Relaxed structures: YScGa4N6

In YScGa4N6, every Ga atom was replaced by B, Al or In. Each began in the structure of YScGa4N6, and the atoms and the lattice relaxed within its symmetry.

YScB4N6 (Cm), unstable to distortion according to a learned potential, relaxed in PBEsol (Quantum ESPRESSO):
{"group": "Cm", "cell": {"a": 5.02, "b": 8.725, "c": 4.445, "beta": 90.33}, "sites": [["B", "4b", 0.1375, 0.1948, 0.5043], ["B", "4b", 0.3473, 0.3158, 0.0071], ["N", "2a", 0.195, 0, 0.5306], ["N", "2a", 0.2855, 0.5, 0.0331], ["N", "4b", 0.1106, 0.2351, 0.1672], ["N", "4b", 0.3701, 0.2712, 0.6682], ["Sc", "2a", 0.2752, 0.5, 0.5334], ["Y", "2a", 0.3134, 0, 0.0332]]}

YScIn4N6 (Cm), relaxed in PBEsol (Quantum ESPRESSO):
{"group": "Cm", "cell": {"a": 6.193, "b": 10.72, "c": 5.612, "beta": 90.14}, "sites": [["In", "4b", 0.1704, 0.1659, 0.9884], ["In", "4b", 0.3335, 0.3312, 0.4885], ["N", "2a", 0.1549, 0.5, 0.3915], ["N", "2a", 0.3247, 0, 0.8592], ["N", "4b", 0.168, 0.1632, 0.3754], ["N", "4b", 0.3415, 0.3281, 0.8736], ["Sc", "2a", 0.3264, 0, 0.4892], ["Y", "2a", 0.1673, 0.5, 0.9843]]}

YScAl4N6 (Cm), held on the lattice of YScGa4N6, relaxed in r2SCAN (VASP):
{"group": "Cm", "cell": {"a": 5.822, "b": 10.115, "c": 5.222, "beta": 90.14}, "sites": [["Al", "4b", 0.1613, 0.1756, 0.5068], ["Al", "4b", 0.3346, 0.3285, 0.0113], ["N", "2a", 0.2141, 0.5, 0.1024], ["N", "2a", 0.3099, 0, 0.5646], ["N", "4b", 0.1391, 0.1934, 0.1412], ["N", "4b", 0.3498, 0.3179, 0.6406], ["Sc", "2a", 0.187, 0.5, 0.5209], ["Y", "2a", 0.3195, 0, 0.0363]]}

YScAl4N6 (Cm), held on the lattice of YScGa4N6, relaxed in PBEsol (Quantum ESPRESSO):
{"group": "Cm", "cell": {"a": 5.808, "b": 10.08, "c": 5.199, "beta": 90.15}, "sites": [["Al", "4b", 0.1618, 0.175, 0.5076], ["Al", "4b", 0.334, 0.3289, 0.0116], ["N", "2a", 0.2107, 0.5, 0.1061], ["N", "2a", 0.3135, 0, 0.5673], ["N", "4b", 0.1402, 0.1918, 0.1398], ["N", "4b", 0.3486, 0.3196, 0.6391], ["Sc", "2a", 0.1859, 0.5, 0.52], ["Y", "2a", 0.3207, 0, 0.0342]]}
